Relaxed structures: ScTe

Superlattices of ScTe and AlTe were built with (0001) interfaces. Each has n planes of Sc and then n of Al, and n was varied. Each stands free: its atoms and lattice relaxed, so the two kinds of layer share one in-plane lattice. The two pure crystals are given unstrained, in the same structure.

ScTe (P63/mmc), relaxed in r2SCAN (our DFT code):
{"group": "P6_3/mmc", "cell": {"a": 4.131, "c": 13.749}, "sites": [["Sc", "4f", "1/3", "2/3", 0.6197], ["Te", "2a", 0, 0, 0], ["Te", "2c", "1/3", "2/3", 0.25]]}

ScTe (P63/mmc), relaxed in r2SCAN+D3(BJ)-ATM (our DFT code):
{"group": "P6_3/mmc", "cell": {"a": 4.107, "c": 13.69}, "sites": [["Sc", "4f", "1/3", "2/3", 0.6196], ["Te", "2a", 0, 0, 0], ["Te", "2c", "1/3", "2/3", 0.25]]}

ScTe (P63/mmc), relaxed in mBEEF (VASP):
{"group": "P6_3/mmc", "cell": {"a": 4.145, "c": 13.699}, "sites": [["Sc", "4f", "1/3", "2/3", 0.6212], ["Te", "2a", 0, 0, 0], ["Te", "2c", "1/3", "2/3", 0.25]]}

ScTe (P63/mmc), relaxed in HSE06 (our DFT code):
{"group": "P6_3/mmc", "cell": {"a": 4.093, "c": 13.767}, "sites": [["Sc", "4f", "1/3", "2/3", 0.6197], ["Te", "2a", 0, 0, 0], ["Te", "2c", "1/3", "2/3", 0.25]]}

ScTe (P63/mmc), relaxed in LDA (CP2K):
{"group": "P6_3/mmc", "cell": {"a": 4.038, "c": 13.459}, "sites": [["Sc", "4f", "1/3", "2/3", 0.6186], ["Te", "2a", 0, 0, 0], ["Te", "2c", "1/3", "2/3", 0.25]]}

ScAlTe2 (P-6m2), 2 + 2 superlattice, relaxed in PBEsol (our DFT code):
{"group": "P-6m2", "cell": {"a": 3.977, "c": 14.643}, "sites": [["Al", "2g", 0, 0, 0.3775], ["Sc", "2h", "1/3", "2/3", 0.1219], ["Te", "1a", 0, 0, 0], ["Te", "1d", "1/3", "2/3", 0.5], ["Te", "2i", "2/3", "1/3", 0.2445]]}

ScAlTe2 (P-6m2), 2 + 2 superlattice, relaxed in r2SCAN+D3(BJ)-ATM (our DFT code):
{"group": "P-6m2", "cell": {"a": 4.043, "c": 14.694}, "sites": [["Al", "2g", 0, 0, 0.3784], ["Sc", "2h", "1/3", "2/3", 0.1219], ["Te", "1a", 0, 0, 0], ["Te", "1d", "1/3", "2/3", 0.5], ["Te", "2i", "2/3", "1/3", 0.2416]]}

ScAlTe2 (P-6m2), 2 + 2 superlattice, relaxed in mBEEF (VASP):
{"group": "P-6m2", "cell": {"a": 4.062, "c": 14.712}, "sites": [["Al", "2g", 0, 0, 0.3803], ["Sc", "2h", "1/3", "2/3", 0.1237], ["Te", "1a", 0, 0, 0], ["Te", "1d", "1/3", "2/3", 0.5], ["Te", "2i", "2/3", "1/3", 0.2425]]}

ScAlTe2 (P-6m2), 2 + 2 superlattice, relaxed in HSE06 (our DFT code):
{"group": "P-6m2", "cell": {"a": 4.069, "c": 15.088}, "sites": [["Al", "2g", 0, 0, 0.3809], ["Sc", "2h", "1/3", "2/3", 0.1212], ["Te", "1a", 0, 0, 0], ["Te", "1d", "1/3", "2/3", 0.5], ["Te", "2i", "2/3", "1/3", 0.2319]]}

ScAlTe2 (P-6m2), 2 + 2 superlattice, relaxed in LDA (CP2K):
{"group": "P-6m2", "cell": {"a": 3.97, "c": 14.508}, "sites": [["Al", "2g", 0, 0, 0.3773], ["Sc", "2h", "1/3", "2/3", 0.1213], ["Te", "1a", 0, 0, 0], ["Te", "1d", "1/3", "2/3", 0.5], ["Te", "2i", "2/3", "1/3", 0.2427]]}

ScAlTe2 (P-3m1), 4 + 4 superlattice, relaxed in PBEsol (our DFT code):
{"group": "P-3m1", "cell": {"a": 4.03, "c": 28.095}, "sites": [["Al", "2d", "1/3", "2/3", 0.3149], ["Al", "2d", "1/3", "2/3", 0.4405], ["Sc", "2d", "1/3", "2/3", 0.8153], ["Sc", "2d", "1/3", "2/3", 0.9413], ["Te", "1a", 0, 0, 0], ["Te", "1b", 0, 0, 0.5], ["Te", "2c", 0, 0, 0.2489], ["Te", "2d", "1/3", "2/3", 0.1226], ["Te", "2d", "1/3", "2/3", 0.6209]]}

ScAlTe2 (P-3m1), 4 + 4 superlattice, relaxed in r2SCAN+D3(BJ)-ATM (our DFT code):
{"group": "P-3m1", "cell": {"a": 4.083, "c": 28.115}, "sites": [["Al", "2d", "1/3", "2/3", 0.3153], ["Al", "2d", "1/3", "2/3", 0.4409], ["Sc", "2d", "1/3", "2/3", 0.8154], ["Sc", "2d", "1/3", "2/3", 0.9404], ["Te", "1a", 0, 0, 0], ["Te", "1b", 0, 0, 0.5], ["Te", "2c", 0, 0, 0.2479], ["Te", "2d", "1/3", "2/3", 0.1227], ["Te", "2d", "1/3", "2/3", 0.6203]]}

ScAlTe2 (P-3m1), 4 + 4 superlattice, relaxed in mBEEF (VASP):
{"group": "P-3m1", "cell": {"a": 4.103, "c": 27.97}, "sites": [["Al", "2d", "1/3", "2/3", 0.3176], ["Al", "2d", "1/3", "2/3", 0.4417], ["Sc", "2d", "1/3", "2/3", 0.8137], ["Sc", "2d", "1/3", "2/3", 0.9395], ["Te", "1a", 0, 0, 0], ["Te", "1b", 0, 0, 0.5], ["Te", "2c", 0, 0, 0.2496], ["Te", "2d", "1/3", "2/3", 0.1237], ["Te", "2d", "1/3", "2/3", 0.6184]]}

ScAlTe2 (P-3m1), 4 + 4 superlattice, relaxed in HSE06 (our DFT code):
{"group": "P-3m1", "cell": {"a": 4.1, "c": 28.396}, "sites": [["Al", "2d", "1/3", "2/3", 0.3173], ["Al", "2d", "1/3", "2/3", 0.4419], ["Sc", "2d", "1/3", "2/3", 0.8167], ["Sc", "2d", "1/3", "2/3", 0.9416], ["Te", "1a", 0, 0, 0], ["Te", "1b", 0, 0, 0.5], ["Te", "2c", 0, 0, 0.2431], ["Te", "2d", "1/3", "2/3", 0.1207], ["Te", "2d", "1/3", "2/3", 0.6176]]}

ScAlTe2 (P-3m1), 4 + 4 superlattice, relaxed in LDA (CP2K):
{"group": "P-3m1", "cell": {"a": 4.018, "c": 27.829}, "sites": [["Al", "2d", "1/3", "2/3", 0.3141], ["Al", "2d", "1/3", "2/3", 0.4403], ["Sc", "2d", "1/3", "2/3", 0.8164], ["Sc", "2d", "1/3", "2/3", 0.9418], ["Te", "1a", 0, 0, 0], ["Te", "1b", 0, 0, 0.5], ["Te", "2c", 0, 0, 0.2473], ["Te", "2d", "1/3", "2/3", 0.1218], ["Te", "2d", "1/3", "2/3", 0.6213]]}

AlTe (P63/mmc), relaxed in r2SCAN (our DFT code) (doubtful):
{"group": "P6_3/mmc", "cell": {"a": 4.097, "c": 13.826}, "sites": [["Al", "4f", "1/3", "2/3", 0.6217], ["Te", "2a", 0, 0, 0], ["Te", "2c", "1/3", "2/3", 0.25]]}

AlTe (P63/mmc), relaxed in PBEsol (our DFT code):
{"group": "P6_3/mmc", "cell": {"a": 4.056, "c": 13.7}, "sites": [["Al", "4f", "1/3", "2/3", 0.6221], ["Te", "2a", 0, 0, 0], ["Te", "2c", "1/3", "2/3", 0.25]]}

AlTe (P63/mmc), relaxed in r2SCAN+D3(BJ)-ATM (our DFT code):
{"group": "P6_3/mmc", "cell": {"a": 4.072, "c": 13.763}, "sites": [["Al", "4f", "1/3", "2/3", 0.6217], ["Te", "2a", 0, 0, 0], ["Te", "2c", "1/3", "2/3", 0.25]]}

AlTe (P63/mmc), relaxed in mBEEF (VASP):
{"group": "P6_3/mmc", "cell": {"a": 4.056, "c": 13.64}, "sites": [["Al", "4f", "1/3", "2/3", 0.6218], ["Te", "2a", 0, 0, 0], ["Te", "2c", "1/3", "2/3", 0.25]]}

AlTe (P63/mmc), relaxed in HSE06 (our DFT code):
{"group": "P6_3/mmc", "cell": {"a": 4.076, "c": 13.733}, "sites": [["Al", "4f", "1/3", "2/3", 0.6219], ["Te", "2a", 0, 0, 0], ["Te", "2c", "1/3", "2/3", 0.25]]}

AlTe (P63/mmc), relaxed in LDA (CP2K):
{"group": "P6_3/mmc", "cell": {"a": 4.043, "c": 13.636}, "sites": [["Al", "4f", "1/3", "2/3", 0.6219], ["Te", "2a", 0, 0, 0], ["Te", "2c", "1/3", "2/3", 0.25]]}
